Tetragonal IrPd2NiGe2 from first principles

The starting structure is that of PdNiGe (P4/nmm), with 1/2 of the Ni replaced by Ir in one ordered arrangement.

How was it computed?
The geometry is from PBEsol (420 eV cutoff) under symmetry constraints. Values from the machine-learned potential PET-OMat-S follow a separate relaxation.

Computing times, on virtual CPUs of a shared Intel Xeon (Granite Rapids) server
Method | k-points | One run
PBEsol | 8×8×3 | 98 s on 1 CPU
r2SCAN | 8×8×3 | 66 s on 1 CPU
PET-OMat-S | n/a | under 1 s on 1 CPU
One run is the wall time to compute the 12-atom cell from scratch, at fixed geometry with those k-points, plus any analysis of its bands, orbitals and charges, which differs between methods.

The density of states is a broadened average over interpolated bands, and can be 20% or more from the value at the Fermi level itself. The properties listed below are for a state with no moment on Ni.

Where are the atoms?
The crystal is tetragonal (P4/nmm). Its primitive cell in POSCAR format:
IrPd2NiGe2
1.0
3.7157 0 0
0 3.7157 0
0 0 12.5083
Ni Ge Pd Ir
2 4 4 2
Direct
0.5 0.5 0.5
0 0 0.5
0.5 0 0.133
0 0.5 0.3832
0.5 0 0.6168
0 0.5 0.867
0.5 0 0.3289
0 0.5 0.1926
0.5 0 0.8074
0 0.5 0.6711
0.5 0.5 0
0 0 0

What does the calculation predict?
Property | PBEsol | PET-OMat-S
Formation energy (eV/atom) | −0.351 | −0.329
Volume per atom (Å³) | 14.39 | 15.02
Bulk modulus (GPa) | 189 | 159
Density of states within 0.4 eV of E_F (states/eV per atom) | 0.43 | n/a
Shear modulus (GPa) | 42 | 32
Highest phonon at Γ (cm⁻¹) | 290 | 276

It has no band gap in PBEsol.

What is known of its stability?
At 0 K, PBEsol finds no imaginary vibration at the zone centre.